Relaxed structures from a DFT study of F on N's site in Ta3N5 (Cmcm)

They can include metastable forms and reference structures, such as a clean host or a free molecule. Learned potentials proposed many of the starting structures, and made any amorphous part.

A periodic cell (FN49Ta30, charge +2), relaxed in r2SCAN:
80
Lattice="0 -10.2616 0 0 0 10.2984 -9.6807 -5.1308 0" pbc="T T T"
Ta -0.002 -1.301 0.483
Ta -7.73 -11.636 0.61
Ta -3.864 -11.619 0.578
Ta -5.819 -6.488 0.579
Ta -1.95 -6.502 0.613
N -0.004 -7.112 0.739
N -5.799 -12.232 0.76
N -3.889 -7.098 0.76
N -7.792 -7.076 0.87
N -1.897 -1.94 0.873
N -7.681 -9.79 1.213
N -3.844 -9.784 1.215
N -0.004 -9.771 1.217
N -5.848 -4.655 1.215
N -1.979 -4.659 1.214
N -7.773 -12.67 2.572
Ta -7.54 -8.283 2.57
Ta -3.813 -8.279 2.572
Ta -0.012 -8.249 2.571
N -5.745 -7.654 2.572
N -1.924 -7.537 2.571
Ta -5.887 -3.15 2.571
Ta -2.149 -3.148 2.57
F -0.002 -2.689 2.573
N -3.949 -2.534 2.572
N -9.677 -14.903 3.929
N -7.698 -9.79 3.934
N -3.844 -9.786 3.929
N -5.83 -4.656 3.931
N -1.96 -4.658 3.933
N -7.793 -7.077 4.274
N -1.897 -1.943 4.272
N -5.801 -12.232 4.382
N -3.889 -7.1 4.381
N -0.006 -7.113 4.405
Ta -7.736 -11.636 4.536
Ta -1.952 -6.501 4.537
Ta -3.868 -11.622 4.565
Ta -5.823 -6.49 4.567
Ta -0.004 -1.301 4.661
Ta -9.679 -13.95 5.77
Ta -7.749 -8.906 5.759
Ta -3.88 -8.874 5.765
Ta -1.926 -3.776 5.758
Ta -5.795 -3.744 5.767
N -7.728 -13.405 5.915
N -9.677 -8.274 5.913
N -5.823 -8.281 5.904
N -1.944 -8.278 5.919
N -3.849 -3.149 5.899
N -7.752 -10.735 6.379
N -3.858 -10.739 6.372
N -5.828 -5.608 6.374
N -1.94 -5.603 6.379
N -0.001 -0.452 6.4
N -9.672 -12.957 7.721
N -5.783 -12.96 7.723
Ta -7.713 -12.273 7.721
Ta -3.834 -12.278 7.722
N -7.744 -7.837 7.724
N -3.882 -7.832 7.721
Ta -9.665 -7.164 7.724
Ta -5.815 -7.149 7.723
Ta -1.94 -7.144 7.723
N -1.921 -2.7 7.724
N -9.673 -5.58 9.045
N -7.761 -10.735 9.062
N -3.86 -10.739 9.068
N -5.81 -5.608 9.068
N -1.928 -5.604 9.062
N -7.728 -13.406 9.531
N -9.678 -8.274 9.539
N -5.825 -8.281 9.543
N -1.946 -8.278 9.526
N -3.849 -3.15 9.547
Ta -7.751 -8.907 9.682
Ta -3.883 -8.873 9.675
Ta 0 -8.815 9.674
Ta -1.928 -3.777 9.682
Ta -5.796 -3.742 9.672

A periodic cell (FN49Ta30, charge +2), relaxed in r2SCAN:
80
Lattice="0 -10.2616 0 0 0 10.2984 -9.6807 -5.1308 0" pbc="T T T"
Ta -9.671 -6.72 0.501
Ta -7.753 -11.662 0.626
Ta -3.879 -11.636 0.631
Ta -5.788 -6.503 0.622
Ta -1.919 -6.532 0.632
N -0.001 -7.269 0.744
N -5.822 -12.234 0.759
N -7.725 -7.103 0.762
N -3.856 -7.111 0.762
N -1.948 -1.973 0.761
F -9.675 -14.953 1.235
N -7.772 -9.798 1.222
N -3.88 -9.784 1.231
N -5.81 -4.653 1.23
N -1.903 -4.666 1.224
N -7.746 -12.689 2.588
Ta -7.741 -8.251 2.577
Ta -3.889 -8.245 2.578
N -5.808 -7.566 2.578
N -1.943 -7.543 2.594
Ta -5.813 -3.114 2.578
Ta -1.955 -3.118 2.576
N -3.878 -2.438 2.573
N -0.002 -2.421 2.559
Ta -0.008 -8.158 2.723
N -7.72 -9.771 3.928
N -3.857 -9.771 3.929
N -0.001 -9.755 3.883
N -5.805 -4.641 3.93
N -1.949 -4.64 3.928
N -5.796 -12.222 4.389
N -7.749 -7.099 4.375
N -3.886 -7.091 4.394
N 0 -7.06 4.388
N -1.933 -1.968 4.374
Ta -7.698 -11.608 4.542
Ta -3.861 -11.622 4.533
Ta -9.679 -6.513 4.487
Ta -5.816 -6.492 4.534
Ta -1.981 -6.476 4.538
Ta -9.678 -14.015 5.763
Ta -7.735 -8.878 5.771
Ta -3.87 -8.89 5.765
Ta -5.796 -3.759 5.765
Ta -1.934 -3.745 5.77
N -7.742 -13.414 5.912
N -9.673 -8.254 5.888
N -5.806 -8.284 5.915
N -1.924 -8.28 5.91
N -3.859 -3.153 5.915
N -9.675 -5.596 6.349
N -7.725 -10.73 6.377
N -3.856 -10.737 6.374
N -5.828 -5.605 6.376
N -1.953 -5.597 6.378
N -9.673 -12.976 7.712
N -5.781 -12.935 7.721
Ta -7.664 -12.265 7.706
Ta -3.833 -12.263 7.723
N -7.756 -7.821 7.732
N -3.878 -7.809 7.719
Ta -9.664 -7.1 7.674
Ta -5.812 -7.135 7.721
Ta -1.988 -7.13 7.711
N -1.903 -2.691 7.735
N -7.735 -10.76 9.076
N -3.857 -10.751 9.081
N -9.677 -5.6 9.141
N -5.791 -5.62 9.079
N -1.939 -5.629 9.077
Ta -9.679 -13.926 9.462
N -7.726 -13.436 9.519
N -5.802 -8.306 9.534
N -1.943 -8.301 9.52
N -3.869 -3.175 9.536
N -9.674 -8.279 9.56
Ta -7.703 -8.926 9.679
Ta -3.874 -8.905 9.69
Ta -5.803 -3.774 9.69
Ta -1.977 -3.794 9.682

A periodic cell (FN49Ta30, charge +2), relaxed in r2SCAN:
80
Lattice="0 -10.2616 0 0 0 10.2984 -9.6807 -5.1308 0" pbc="T T T"
Ta -7.563 -11.611 0.637
Ta -3.81 -11.597 0.628
Ta -5.867 -6.47 0.621
Ta -2.117 -6.48 0.637
F -0.003 -6.84 0.713
Ta -9.678 -6.496 0.67
N -5.75 -12.16 0.765
N -7.763 -7.09 0.776
N -3.932 -7.032 0.762
N -1.921 -1.957 0.782
N -9.668 -14.818 1.149
N -7.705 -9.76 1.231
N -3.857 -9.741 1.211
N -5.83 -4.611 1.212
N -2.001 -4.629 1.233
N -7.804 -12.708 2.47
N -1.883 -7.582 2.472
Ta -3.88 -8.261 2.599
Ta -7.745 -8.249 2.586
N -5.806 -7.571 2.574
Ta -5.823 -3.129 2.603
Ta -1.959 -3.114 2.591
N -3.888 -2.429 2.577
N -0.006 -2.408 2.582
Ta -0.009 -8.382 2.693
N -7.759 -9.781 3.93
N -3.856 -9.78 3.928
N -5.818 -4.649 3.928
N -1.911 -4.649 3.93
N -0.017 -9.81 3.959
N -5.843 -12.232 4.374
N -7.736 -7.102 4.398
N -3.846 -7.097 4.37
N -0.003 -7.124 4.413
N -1.952 -1.973 4.401
Ta -3.89 -11.641 4.538
Ta -5.795 -6.51 4.538
Ta -7.766 -11.62 4.555
Ta -1.923 -6.488 4.553
Ta 0 -1.427 4.575
Ta -7.721 -8.887 5.77
Ta -3.851 -8.901 5.772
Ta 0 -8.897 5.825
Ta -5.825 -3.768 5.774
Ta -1.954 -3.755 5.774
N -7.747 -13.423 5.937
N -9.675 -8.298 5.904
N -5.784 -8.284 5.917
N -1.927 -8.291 5.941
N -3.886 -3.153 5.916
N -7.738 -10.742 6.374
N -3.89 -10.744 6.376
N -9.677 -5.631 6.388
N -5.798 -5.615 6.375
N -1.946 -5.612 6.374
N -9.674 -12.96 7.728
N -5.816 -12.952 7.742
Ta -7.728 -12.255 7.749
Ta -3.863 -12.28 7.729
N -7.732 -7.843 7.726
N -3.852 -7.818 7.748
Ta -9.67 -7.186 7.718
Ta -5.796 -7.148 7.725
Ta -1.927 -7.121 7.749
N -1.936 -2.711 7.724
N -0.008 -0.513 9.047
N -7.723 -10.724 9.075
N -3.822 -10.728 9.067
N -5.856 -5.596 9.066
N -1.94 -5.593 9.078
N -7.778 -13.366 9.617
Ta -0.001 -8.978 9.559
Ta -3.867 -8.888 9.65
N -5.8 -8.269 9.557
N -9.679 -8.247 9.574
N -1.896 -8.24 9.621
N -3.877 -3.137 9.555
Ta -7.74 -8.879 9.682
Ta -5.817 -3.759 9.659
Ta -1.944 -3.748 9.69

A periodic cell (FN49Ta30), relaxed in r2SCAN:
80
Lattice="0 -10.2616 0 0 0 10.2984 -9.6807 -5.1308 0" pbc="T T T"
Ta -3.86 -11.616 0.609
Ta -1.935 -6.555 0.643
Ta -9.679 -6.495 0.607
Ta -5.817 -6.49 0.61
Ta -7.719 -11.66 0.652
N -7.745 -7.096 0.748
N -5.822 -12.178 0.754
N -3.856 -7.056 0.752
N -1.937 -1.974 0.752
N -9.649 -14.941 1.248
N -7.54 -9.759 1.201
N -3.849 -9.768 1.217
N -5.81 -4.632 1.213
N -2.155 -4.634 1.2
F -0.008 -6.004 1.573
N -7.776 -12.726 2.51
Ta -7.733 -8.27 2.545
N -1.907 -7.609 2.513
Ta -1.96 -3.148 2.541
Ta -0.004 -8.313 2.561
Ta -3.871 -8.248 2.569
N -5.797 -7.552 2.558
Ta -5.816 -3.123 2.573
N -0.003 -2.481 2.578
N -3.892 -2.416 2.566
N -7.758 -9.789 3.923
N -3.869 -9.779 3.92
N -0.013 -9.797 3.917
N -1.912 -4.662 3.923
N -5.814 -4.649 3.92
N -5.836 -12.237 4.37
N -7.733 -7.113 4.38
N -3.85 -7.099 4.364
N -0.001 -7.128 4.399
N -1.953 -1.988 4.382
Ta -7.77 -11.631 4.543
Ta -3.882 -11.637 4.518
Ta -5.798 -6.508 4.525
Ta -1.913 -6.502 4.545
Ta -0.001 -1.41 4.506
Ta -7.736 -8.888 5.759
Ta -3.857 -8.899 5.761
Ta -0.001 -8.926 5.765
Ta -5.825 -3.762 5.761
Ta -1.947 -3.755 5.756
N -7.753 -13.433 5.923
N -9.68 -8.307 5.901
N -5.79 -8.286 5.907
N -1.925 -8.302 5.922
N -3.887 -3.157 5.91
N -7.741 -10.749 6.375
N -3.885 -10.743 6.365
N -9.671 -5.644 6.357
N -5.796 -5.613 6.364
N -1.953 -5.618 6.375
N -9.679 -13.006 7.737
N -5.831 -12.942 7.731
Ta -7.755 -12.267 7.736
Ta -3.866 -12.277 7.721
N -7.733 -7.836 7.715
N -3.848 -7.808 7.73
Ta -9.676 -7.175 7.725
Ta -5.792 -7.146 7.718
Ta -1.908 -7.135 7.734
N -1.943 -2.699 7.711
N -7.866 -10.762 9.096
N -3.866 -10.728 9.064
N -5.829 -5.597 9.061
N -1.793 -5.634 9.097
N -0.038 -0.522 9.075
N -9.68 -8.347 9.533
N -5.79 -8.272 9.531
N -3.889 -3.151 9.523
N -7.774 -13.401 9.587
Ta -0.002 -8.914 9.641
N -1.91 -8.262 9.589
Ta -7.744 -8.905 9.685
Ta -3.866 -8.874 9.675
Ta -5.822 -3.75 9.671
Ta -1.947 -3.782 9.701

A periodic cell (FN99Ta60, charge +2), relaxed in r2SCAN:
160
Lattice="5.8084 -5.1308 10.2984 5.8084 -5.1308 -10.2984 13.553 5.1308 0" pbc="T T T"
Ta 15.472 -1.378 -9.68
N 13.545 -1.984 -9.543
F 5.81 -4.707 -9.042
Ta 9.688 -3.121 -7.725
Ta 13.547 -3.128 -7.731
N 11.616 -2.438 -7.73
N 15.483 -2.442 -7.727
N 9.686 -4.654 -6.378
N 13.549 -4.66 -6.382
N 5.807 -4.634 -6.412
N 15.488 0.48 -6.371
N 9.694 -1.977 -5.907
N 13.555 -1.984 -5.917
N 17.425 -1.972 -5.925
N 21.298 -1.971 -5.926
Ta 9.683 -6.505 -5.782
Ta 7.791 -1.357 -5.752
Ta 11.631 -1.373 -5.769
Ta 15.486 -1.377 -5.773
Ta 19.36 -1.382 -5.794
Ta 5.81 -3.768 -4.493
Ta 9.685 -3.768 -4.533
Ta 13.558 -3.769 -4.541
Ta 17.428 -3.77 -4.541
Ta 15.49 1.353 -4.527
N 3.87 -3.167 -4.393
N 7.745 -3.167 -4.399
N 11.621 -3.174 -4.395
N 15.494 -3.167 -4.4
N 19.363 -3.147 -4.416
N 13.552 1.976 -4.387
N 19.356 -0.487 -3.95
N 9.667 -5.623 -3.931
N 13.574 -5.622 -3.933
N 7.767 -0.485 -3.921
N 11.629 -0.493 -3.926
N 15.48 -0.494 -3.926
N 11.615 -7.849 -2.575
Ta 9.626 -7.141 -2.595
Ta 13.61 -7.137 -2.595
N 5.812 -2.716 -2.589
N 9.686 -2.721 -2.58
N 13.555 -2.723 -2.58
N 17.425 -2.715 -2.585
N 21.284 -2.699 -2.591
Ta 3.873 -2.02 -2.582
Ta 7.76 -2.03 -2.577
Ta 11.625 -2.038 -2.584
Ta 15.488 -2.039 -2.583
Ta 19.347 -2.022 -2.583
N 11.63 2.435 -2.565
N 15.479 2.436 -2.567
Ta 13.554 3.147 -2.626
N 9.685 -5.641 -1.222
N 13.551 -5.638 -1.221
N 17.426 -5.622 -1.229
N 21.28 -5.626 -1.227
N 3.897 -0.497 -1.229
N 7.745 -0.5 -1.23
N 11.614 -0.498 -1.236
N 15.497 -0.497 -1.238
N 19.368 -0.495 -1.238
Ta 11.617 -8.801 -0.827
N 9.661 -8.321 -0.781
N 13.571 -8.32 -0.781
N 3.886 -3.179 -0.773
N 7.755 -3.179 -0.77
N 11.62 -3.173 -0.767
N 15.487 -3.172 -0.763
N 19.357 -3.163 -0.773
N 9.672 1.952 -0.769
N 13.555 1.979 -0.731
Ta 5.828 -3.78 -0.624
Ta 9.692 -3.786 -0.618
Ta 13.551 -3.783 -0.617
Ta 17.421 -3.772 -0.622
Ta 21.282 -3.778 -0.618
Ta 11.567 1.336 -0.632
Ta 15.542 1.336 -0.633
Ta 7.734 1.35 -0.623
Ta 13.553 3.531 0.499
Ta 9.69 -6.539 0.619
Ta 13.543 -6.536 0.619
Ta 17.42 -6.508 0.615
Ta 3.888 -1.376 0.616
Ta 7.754 -1.382 0.614
Ta 11.62 -1.387 0.618
Ta 15.49 -1.386 0.618
Ta 19.363 -1.384 0.609
N 11.616 -7.278 0.743
N 15.477 -7.112 0.757
N 5.818 -1.987 0.753
N 9.685 -1.996 0.752
N 13.554 -1.99 0.753
N 17.428 -1.98 0.755
N 21.307 -1.983 0.758
N 11.598 3.158 0.759
N 15.51 3.16 0.758
N 5.815 -4.662 1.215
N 9.726 -4.683 1.225
N 13.511 -4.681 1.225
N 17.42 -4.657 1.222
N 21.286 -4.657 1.225
N 3.879 0.474 1.222
N 7.745 0.469 1.218
N 11.603 0.473 1.211
N 15.5 0.476 1.21
N 9.673 -7.566 2.59
N 13.559 -7.567 2.589
Ta 5.814 -3.122 2.553
Ta 9.685 -3.13 2.563
Ta 13.55 -3.13 2.567
Ta 17.418 -3.125 2.567
Ta 21.287 -3.123 2.575
N 3.88 -2.439 2.571
N 7.751 -2.445 2.568
N 11.62 -2.44 2.568
N 15.488 -2.439 2.566
N 19.36 -2.433 2.572
Ta 11.601 2.006 2.578
Ta 15.5 2.008 2.575
N 13.554 2.699 2.552
Ta 11.616 -8.165 2.736
N 5.804 -4.661 3.911
N 9.658 -4.656 3.921
N 13.576 -4.654 3.923
N 17.431 -4.653 3.924
N 11.616 0.474 3.914
N 15.491 0.475 3.913
N 11.615 -7.066 4.39
N 5.812 -1.983 4.377
N 9.685 -1.984 4.379
N 13.555 -1.984 4.381
N 17.42 -1.98 4.382
N 21.282 -1.974 4.392
Ta 9.631 -6.489 4.544
Ta 7.752 -1.377 4.516
Ta 11.62 -1.378 4.523
Ta 15.485 -1.379 4.524
Ta 19.345 -1.385 4.516
Ta 5.809 -3.76 5.711
Ta 9.685 -3.758 5.759
Ta 13.559 -3.76 5.77
Ta 17.424 -3.774 5.766
Ta 15.488 1.361 5.751
N 3.875 -3.168 5.904
N 7.74 -3.168 5.909
N 11.621 -3.169 5.905
N 15.497 -3.162 5.909
N 9.665 -5.612 6.375
N 11.632 -0.487 6.365
N 15.488 -0.484 6.367
N 19.355 -0.475 6.374
N 9.694 -2.693 7.712
N 13.56 -2.707 7.719
Ta 11.638 -2.014 7.717
Ta 15.496 -2.016 7.716
N 19.363 -0.474 9.144
N 11.618 -3.166 9.528
Ta 9.695 -3.777 9.678

A periodic cell (FN49Ta30, charge +2), relaxed in HSE06:
80
Lattice="0 -10.2616 0 0 0 10.2984 -9.6807 -5.1308 0" pbc="T T T"
Ta -9.672 -6.725 0.498
Ta -7.744 -11.666 0.623
Ta -3.877 -11.639 0.625
Ta -5.79 -6.509 0.619
Ta -1.924 -6.538 0.627
N -9.679 -12.401 0.747
N -5.818 -12.247 0.763
N -7.729 -7.115 0.766
N -3.858 -7.122 0.765
N -1.944 -1.984 0.765
F -9.679 -14.959 1.248
N -7.772 -9.801 1.212
N -3.876 -9.785 1.222
N -5.812 -4.655 1.219
N -1.906 -4.671 1.212
N -7.742 -12.69 2.589
Ta -7.737 -8.258 2.578
Ta -3.889 -8.252 2.579
N -9.679 -7.553 2.56
N -5.805 -7.572 2.576
N -1.938 -7.546 2.594
Ta -5.808 -3.122 2.577
Ta -1.954 -3.127 2.575
N -3.873 -2.441 2.57
Ta -0.004 -8.153 2.727
N -7.722 -9.773 3.936
N -3.858 -9.774 3.936
N 0 -9.754 3.89
N -5.805 -4.643 3.936
N -1.948 -4.641 3.935
N -9.679 -12.202 4.381
N -5.796 -12.231 4.385
N -7.749 -7.105 4.37
N -3.883 -7.1 4.389
N -1.93 -1.975 4.369
Ta -7.694 -11.608 4.545
Ta -3.86 -11.625 4.534
Ta -9.677 -6.519 4.495
Ta -5.813 -6.494 4.535
Ta -1.981 -6.476 4.542
Ta -9.678 -14.008 5.762
Ta -7.737 -8.872 5.768
Ta -3.875 -8.886 5.761
Ta -5.795 -3.759 5.761
Ta -1.937 -3.743 5.767
N -7.742 -13.404 5.915
N -5.81 -8.274 5.917
N -1.925 -8.272 5.913
N -9.676 -8.244 5.896
N -3.859 -3.144 5.917
N -9.676 -5.59 6.347
N -7.727 -10.728 6.37
N -3.856 -10.735 6.365
N -5.826 -5.605 6.368
N -1.95 -5.597 6.372
N -9.676 -12.982 7.726
N -5.787 -12.933 7.719
Ta -7.663 -12.258 7.705
Ta -3.839 -12.257 7.721
N -7.76 -7.816 7.732
N -3.879 -7.805 7.719
Ta -9.666 -7.097 7.675
Ta -5.812 -7.13 7.72
Ta -1.992 -7.124 7.71
N -1.907 -2.684 7.734
N -7.739 -10.759 9.082
N -3.858 -10.75 9.086
N -5.793 -5.619 9.086
N -1.935 -5.627 9.083
N -9.676 -5.592 9.151
N -7.73 -13.427 9.514
Ta 0 -8.79 9.477
N -5.802 -8.298 9.529
N -1.942 -8.294 9.515
N -3.871 -3.167 9.531
N -9.674 -8.265 9.567
Ta -7.698 -8.925 9.68
Ta -3.875 -8.904 9.688
Ta -5.805 -3.772 9.688
Ta -1.982 -3.79 9.681

A periodic cell (FN49Ta30, charge +1, net moment 1 μB), relaxed in HSE06:
80
Lattice="0 -10.2616 0 0 0 10.2984 -9.6807 -5.1308 0" pbc="T T T"
Ta -9.672 -6.733 0.482
Ta -7.738 -11.671 0.619
Ta -3.873 -11.638 0.616
Ta -5.786 -6.514 0.613
Ta -1.922 -6.539 0.625
N -9.674 -12.398 0.748
N -5.811 -12.245 0.766
N -7.731 -7.119 0.759
N -3.859 -7.125 0.767
N -1.943 -1.983 0.764
F -9.642 -14.95 1.247
N -7.76 -9.803 1.209
N -3.872 -9.787 1.221
N -5.809 -4.66 1.216
N -1.893 -4.673 1.208
N -7.731 -12.686 2.588
Ta -7.736 -8.258 2.57
Ta -3.89 -8.257 2.583
N -9.679 -7.554 2.555
N -5.807 -7.572 2.573
N -1.938 -7.555 2.591
Ta -5.802 -3.125 2.579
Ta -1.951 -3.128 2.573
N -3.868 -2.447 2.568
Ta -0.005 -8.152 2.713
N -7.725 -9.777 3.929
N -3.871 -9.778 3.933
N -0.003 -9.755 3.878
N -5.809 -4.647 3.933
N -1.956 -4.647 3.93
N -9.671 -12.198 4.369
N -5.786 -12.233 4.38
N -7.751 -7.108 4.367
N -3.884 -7.103 4.39
N -1.924 -1.979 4.366
Ta -7.69 -11.617 4.538
Ta -3.854 -11.629 4.531
Ta -9.668 -6.516 4.487
Ta -5.809 -6.496 4.529
Ta -1.976 -6.487 4.54
Ta -9.677 -14.002 5.749
Ta -7.733 -8.88 5.758
Ta -3.869 -8.884 5.772
Ta -5.801 -3.76 5.775
Ta -1.945 -3.752 5.763
N -7.737 -13.404 5.893
N -5.817 -8.281 5.91
N -1.927 -8.282 5.892
N -9.677 -8.248 5.893
N -3.852 -3.149 5.901
N -9.659 -5.591 6.343
N -7.718 -10.735 6.367
N -3.847 -10.74 6.363
N -5.816 -5.611 6.367
N -1.934 -5.608 6.368
N -9.673 -12.984 7.706
N -5.779 -12.949 7.714
Ta -7.675 -12.271 7.705
Ta -3.847 -12.262 7.719
N -7.764 -7.827 7.731
N -3.884 -7.824 7.707
Ta -9.666 -7.101 7.657
Ta -5.805 -7.145 7.717
Ta -1.975 -7.146 7.703
N -1.906 -2.699 7.732
N -7.742 -10.764 9.076
N -3.857 -10.752 9.081
N -5.789 -5.624 9.08
N -1.953 -5.637 9.076
N -0.002 -0.462 9.146
Ta -9.678 -13.921 9.466
N -7.721 -13.427 9.528
N -5.803 -8.3 9.526
N -1.942 -8.294 9.519
N -3.868 -3.171 9.537
N -9.676 -8.273 9.569
Ta -7.692 -8.927 9.669
Ta -3.865 -8.894 9.689
Ta -5.81 -3.774 9.682
Ta -1.986 -3.801 9.667

A periodic cell (FN49Ta30, charge +2), relaxed in DD-RSH-CAM:
80
Lattice="0 -10.2616 0 0 0 10.2984 -9.6807 -5.1308 0" pbc="T T T"
Ta -9.671 -6.717 0.502
Ta -7.744 -11.667 0.624
Ta -3.877 -11.639 0.626
Ta -5.79 -6.509 0.62
Ta -1.924 -6.538 0.628
N -9.679 -12.401 0.747
N -5.818 -12.248 0.764
N -7.73 -7.114 0.768
N -3.858 -7.123 0.767
N -1.944 -1.982 0.767
F -9.679 -14.958 1.244
N -7.772 -9.802 1.212
N -3.877 -9.786 1.222
N -5.811 -4.656 1.219
N -1.906 -4.672 1.211
N -7.742 -12.694 2.587
Ta -7.738 -8.261 2.578
Ta -3.889 -8.255 2.578
N -9.679 -7.554 2.56
N -5.806 -7.575 2.576
N -1.937 -7.55 2.592
Ta -5.809 -3.124 2.577
Ta -1.954 -3.13 2.575
N -3.873 -2.444 2.57
Ta -0.005 -8.163 2.722
N -7.722 -9.774 3.936
N -3.858 -9.775 3.937
N 0 -9.758 3.89
N -5.805 -4.644 3.937
N -1.947 -4.642 3.935
N -9.679 -12.208 4.374
N -5.796 -12.232 4.383
N -7.749 -7.107 4.369
N -3.883 -7.101 4.387
N -1.93 -1.977 4.368
Ta -7.695 -11.609 4.542
Ta -3.86 -11.626 4.533
Ta -9.676 -6.52 4.494
Ta -5.813 -6.494 4.534
Ta -1.981 -6.477 4.539
Ta -9.678 -14.009 5.763
Ta -7.737 -8.873 5.769
Ta -3.875 -8.886 5.762
Ta -5.796 -3.759 5.762
Ta -1.937 -3.744 5.768
N -7.742 -13.403 5.917
N -5.81 -8.274 5.918
N -1.925 -8.271 5.914
N -9.675 -8.244 5.898
N -3.859 -3.143 5.918
N -9.676 -5.59 6.346
N -7.728 -10.728 6.368
N -3.857 -10.734 6.365
N -5.826 -5.604 6.367
N -1.95 -5.597 6.37
N -9.676 -12.984 7.728
N -5.787 -12.93 7.719
Ta -7.662 -12.256 7.706
Ta -3.839 -12.254 7.721
N -7.76 -7.814 7.732
N -3.879 -7.803 7.719
Ta -9.666 -7.093 7.676
Ta -5.811 -7.127 7.72
Ta -1.992 -7.121 7.71
N -1.907 -2.682 7.734
N -7.738 -10.757 9.082
N -3.858 -10.749 9.086
N -5.793 -5.618 9.087
N -1.935 -5.625 9.084
N -9.676 -5.59 9.152
N -7.729 -13.426 9.513
Ta 0 -8.789 9.479
N -5.803 -8.297 9.528
N -1.942 -8.293 9.514
N -3.87 -3.166 9.53
N -9.674 -8.257 9.571
Ta -7.699 -8.923 9.679
Ta -3.875 -8.904 9.687
Ta -5.805 -3.771 9.687
Ta -1.982 -3.789 9.68

A periodic cell (FN49Ta30, charge +1, net moment 1 μB), relaxed in DD-RSH-CAM:
80
Lattice="0 -10.2616 0 0 0 10.2984 -9.6807 -5.1308 0" pbc="T T T"
Ta -9.671 -6.725 0.487
Ta -7.738 -11.672 0.62
Ta -3.873 -11.639 0.618
Ta -5.785 -6.514 0.615
Ta -1.922 -6.539 0.626
N -9.675 -12.399 0.748
N -5.811 -12.246 0.767
N -7.731 -7.118 0.761
N -3.859 -7.127 0.768
N -1.943 -1.982 0.767
F -9.644 -14.949 1.243
N -7.76 -9.804 1.209
N -3.873 -9.788 1.22
N -5.809 -4.661 1.216
N -1.894 -4.674 1.208
N -7.732 -12.69 2.586
Ta -7.737 -8.26 2.57
Ta -3.89 -8.26 2.583
N -9.679 -7.555 2.555
N -5.807 -7.575 2.573
N -1.937 -7.559 2.59
Ta -5.803 -3.128 2.579
Ta -1.951 -3.13 2.574
N -3.868 -2.449 2.567
Ta -0.006 -8.161 2.709
N -7.725 -9.778 3.929
N -3.871 -9.779 3.933
N -0.002 -9.759 3.877
N -5.809 -4.648 3.934
N -1.955 -4.649 3.93
N -9.671 -12.203 4.363
N -5.787 -12.234 4.378
N -7.751 -7.11 4.366
N -3.883 -7.104 4.389
N -1.925 -1.98 4.365
Ta -7.69 -11.618 4.535
Ta -3.855 -11.63 4.529
Ta -9.668 -6.517 4.486
Ta -5.809 -6.496 4.527
Ta -1.975 -6.488 4.537
Ta -9.677 -14.003 5.748
Ta -7.733 -8.879 5.759
Ta -3.869 -8.884 5.772
Ta -5.801 -3.761 5.776
Ta -1.946 -3.751 5.763
N -7.738 -13.403 5.896
N -5.817 -8.281 5.912
N -1.927 -8.282 5.894
N -9.677 -8.248 5.895
N -3.852 -3.148 5.903
N -9.659 -5.59 6.342
N -7.719 -10.735 6.366
N -3.848 -10.739 6.362
N -5.816 -5.61 6.366
N -1.934 -5.607 6.366
N -9.673 -12.986 7.71
N -5.78 -12.947 7.714
Ta -7.674 -12.267 7.705
Ta -3.846 -12.26 7.719
N -7.765 -7.824 7.731
N -3.884 -7.822 7.707
Ta -9.665 -7.097 7.657
Ta -5.805 -7.142 7.717
Ta -1.975 -7.142 7.703
N -1.906 -2.697 7.732
N -7.742 -10.762 9.076
N -3.857 -10.751 9.082
N -5.789 -5.623 9.081
N -1.953 -5.635 9.076
N -0.002 -0.46 9.147
Ta -9.678 -13.921 9.47
N -7.721 -13.426 9.526
N -5.803 -8.299 9.524
N -1.942 -8.293 9.517
N -3.868 -3.17 9.536
N -9.677 -8.264 9.574
Ta -7.693 -8.925 9.668
Ta -3.866 -8.894 9.688
Ta -5.81 -3.774 9.681
Ta -1.986 -3.8 9.666
